Relaxed structures: CoSi

Biaxial strain was applied to CoSi in the (001) plane. Positive strain is tensile. The atoms and the rest of the lattice relaxed, so that the only stress is the imposed one.

CoSi (P213), -0.5% biaxial strain in the (001) plane, relaxed in PBEsol (GPAW):
{"group": "P2_12_12_1", "cell": {"a": 4.377, "b": 4.377, "c": 4.416}, "sites": [["Co", "4a", 0.1039, 0.6039, 0.1041], ["Si", "4a", 0.0934, 0.0936, 0.9069]]}

CoSi (P213), +0.5% biaxial strain in the (001) plane, relaxed in PBEsol (GPAW):
{"group": "P2_12_12_1", "cell": {"a": 4.382, "b": 4.421, "c": 4.421}, "sites": [["Co", "4a", 0.1042, 0.1044, 0.6045], ["Si", "4a", 0.0935, 0.5932, 0.407]]}

CoSi (P213), +1% biaxial strain in the (001) plane, relaxed in PBEsol (GPAW):
{"group": "P2_12_12_1", "cell": {"a": 4.365, "b": 4.443, "c": 4.443}, "sites": [["Co", "4a", 0.1044, 0.1047, 0.6048], ["Si", "4a", 0.0937, 0.5931, 0.4073]]}

CoSi (P213), +1% biaxial strain in the (001) plane, other dimensions held, relaxed in PBEsol (GPAW):
{"group": "P2_12_12_1", "cell": {"a": 4.399, "b": 4.443, "c": 4.443}, "sites": [["Co", "4a", 0.1047, 0.1049, 0.605], ["Si", "4a", 0.0934, 0.5929, 0.4072]]}
